Computed properties of Ti5PdSb2 (I4/mcm)

The starting structure is a calculated one, made by putting other elements into a structure from the Materials Project or the Crystallography Open Database and relaxing it with the learned potential PET-OMat.

Method
r2SCAN: meta-GGA DFT (our DFT code), gave the structure
HSE06: hybrid DFT (our DFT code), at the r2SCAN geometry
PBEsol: plane-wave DFT (our DFT code), relaxed for itself

Computing times, on virtual CPUs of a shared AMD EPYC server
Method | k-points | One run
r2SCAN (our DFT code) | 7×7×7 | 75 s on 2 CPUs
r2SCAN (VASP) | 7×7×7 | not given
PBEsol (our DFT code) | 7×7×7 | 87 s on 2 CPUs
r2SCAN+SOC (our DFT code) | 7×7×7 | 97 s on 6 CPUs
HSE06 (our DFT code) | 7×7×7 | 1.7 min on 16 CPUs
One run is the wall time to compute the 16-atom cell from scratch, at fixed geometry with those k-points, plus any analysis of its bands, orbitals and charges, which differs between methods.

HSE06 tends to make a metal's bands too wide and its moments too large, so a GGA is often nearer to measurement. The density of states is a broadened average over interpolated bands, and can be 20% or more from the value at the Fermi level itself.

Structure
The crystal is tetragonal (I4/mcm). Its primitive cell in POSCAR format:
Ti5PdSb2
1.0
-5.2268 5.2268 2.6019
5.2268 -5.2268 2.6019
5.2268 5.2268 -2.6019
Ti Pd Sb
10 2 4
Direct
0.25 0.75 0.5
0.75 0.25 0.5
0.7176 0.5759 0.2935
0.2824 0.4241 0.7065
0.5759 0.2824 0.8583
0.4241 0.7176 0.1417
0.7824 0.0759 0.8583
0.2176 0.9241 0.1417
0.9241 0.7824 0.7065
0.0759 0.2176 0.2935
0.75 0.75 0
0.25 0.25 0
0.1631 0.6631 0.8263
0.8369 0.3369 0.1737
0.6631 0.8369 0.5
0.3369 0.1631 0.5

Properties
Formation energy (eV/atom): r2SCAN gives −0.544, PBEsol gives −0.545
Volume per atom (Å³): r2SCAN gives 17.77, PBEsol gives 17.31
Bulk modulus (GPa): PBEsol gives 136
Density of states within 0.4 eV of E_F (states/eV per atom): r2SCAN gives 1.12, HSE06 gives 0.83, PBEsol gives 1.21

It has no band gap in r2SCAN, and the states at the Fermi level are mainly Ti d. It has none in HSE06 either.

Stability
At 0 K, PBEsol finds no imaginary vibration at the zone centre.